Relaxed structures: Fe5Pt2PdNi2

The amount of Co in Fe5Pt2PdNi2 was varied, by putting it in place of one Pt atom in cells of 40 and 20 atoms. In each cell the atoms and the lattice relaxed.

Fe5Pt2PdNi2 (P4/mmm), spin-polarized, relaxed in r2SCAN:
{"group": "P4/mmm", "cell": {"a": 2.666, "c": 18.102}, "sites": [["Fe", "1a", 0, 0, 0], ["Fe", "2g", 0, 0, 0.2109], ["Fe", "2g", 0, 0, 0.3948], ["Ni", "2h", 0.5, 0.5, 0.3034], ["Pd", "1d", 0.5, 0.5, 0.5], ["Pt", "2h", 0.5, 0.5, 0.1057]]}

Co substituting for Pt in Fe5Pt2PdNi2 (P4/mmm), 12.5% Co, spin-polarized, relaxed in r2SCAN:
{"group": "I4mm", "cell": {"a": 5.324, "c": 35.928}, "sites": [["Co", "2a", 0, 0, 0.6963], ["Fe", "8c", 0.2434, 0.2434, 0.7484], ["Fe", "8c", 0.245, 0.245, 0.6459], ["Fe", "8c", 0.2489, 0.2489, 0.0534], ["Fe", "8c", 0.249, 0.249, 0.3548], ["Fe", "8c", 0.25, 0.25, 0.9474], ["Ni", "2a", 0, 0, 0.1003], ["Ni", "2a", 0, 0, 0.4014], ["Ni", "2a", 0, 0, 0.5991], ["Ni", "2a", 0, 0, 0.9013], ["Ni", "4b", 0, 0.5, 0.0996], ["Ni", "4b", 0, 0.5, 0.4014], ["Pd", "2a", 0, 0, 0.0003], ["Pd", "2a", 0, 0, 0.5006], ["Pd", "4b", 0, 0.5, 0.0004], ["Pt", "2a", 0, 0, 0.1969], ["Pt", "2a", 0, 0, 0.3009], ["Pt", "2a", 0, 0, 0.8028], ["Pt", "4b", 0, 0.5, 0.1971], ["Pt", "4b", 0, 0.5, 0.3015]]}

Co substituting for Pt in Fe5Pt2PdNi2 (P4/mmm), 12.5% Co, spin-polarized, relaxed in PBEsol:
{"group": "I4mm", "cell": {"a": 5.223, "c": 35.94}, "sites": [["Co", "2a", 0, 0, 0.6971], ["Fe", "8c", 0.2442, 0.2442, 0.7486], ["Fe", "8c", 0.2447, 0.2447, 0.6457], ["Fe", "8c", 0.2491, 0.2491, 0.0532], ["Fe", "8c", 0.2493, 0.2493, 0.355], ["Fe", "8c", 0.25, 0.25, 0.9475], ["Ni", "2a", 0, 0, 0.0998], ["Ni", "2a", 0, 0, 0.4015], ["Ni", "2a", 0, 0, 0.5987], ["Ni", "2a", 0, 0, 0.9014], ["Ni", "4b", 0, 0.5, 0.0992], ["Ni", "4b", 0, 0.5, 0.4014], ["Pd", "2a", 0, 0, 0.0003], ["Pd", "2a", 0, 0, 0.5005], ["Pd", "4b", 0, 0.5, 0.0004], ["Pt", "2a", 0, 0, 0.1971], ["Pt", "2a", 0, 0, 0.3013], ["Pt", "2a", 0, 0, 0.8025], ["Pt", "4b", 0, 0.5, 0.1972], ["Pt", "4b", 0, 0.5, 0.3018]]}

Co substituting for Pt in Fe5Pt2PdNi2 (P4/mmm), 25% Co, spin-polarized, relaxed in r2SCAN:
20
Lattice="-2.659 2.659 0 -2.659 -2.659 0 2.659 0 17.8488" pbc="T T T"
Pt -1.33 -1.33 1.8
Pt -1.33 1.33 1.81
Fe -2.659 0 3.718
Fe 0 0 3.718
Ni -1.33 -1.33 5.397
Ni -1.33 1.33 5.396
Fe -2.659 0 7.05
Fe 0 0 7.05
Pd -1.33 -1.33 8.954
Pd -1.33 1.33 8.956
Fe -2.659 0 10.863
Fe 0 0 10.863
Ni -1.33 1.33 12.541
Ni -1.33 -1.33 12.551
Fe -2.659 0 14.178
Fe 0 0 14.178
Co -1.33 -1.33 15.878
Pt -1.33 1.33 15.953
Fe -2.659 0 17.74
Fe 0 0 17.74

Co substituting for Pt in Fe5Pt2PdNi2 (P4/mmm), 25% Co, spin-polarized, relaxed in PBEsol:
20
Lattice="-2.5998 2.5998 0 -2.5998 -2.5998 0 2.5998 0 17.9275" pbc="T T T"
Pt -1.3 -1.3 1.821
Pt -1.3 1.3 1.829
Fe -2.6 0 3.74
Fe 0 0 3.74
Ni -1.3 -1.3 5.416
Ni -1.3 1.3 5.416
Fe -2.6 0 7.082
Fe 0 0 7.082
Pd -1.3 -1.3 8.991
Pd -1.3 1.3 8.988
Fe -2.6 0 10.893
Fe 0 0 10.893
Ni -1.3 -1.3 12.562
Ni -1.3 1.3 12.556
Fe -2.6 0 14.233
Fe 0 0 14.233
Co -1.3 -1.3 16.023
Pt -1.3 1.3 16.034
Fe -2.6 0 17.836
Fe 0 0 17.836
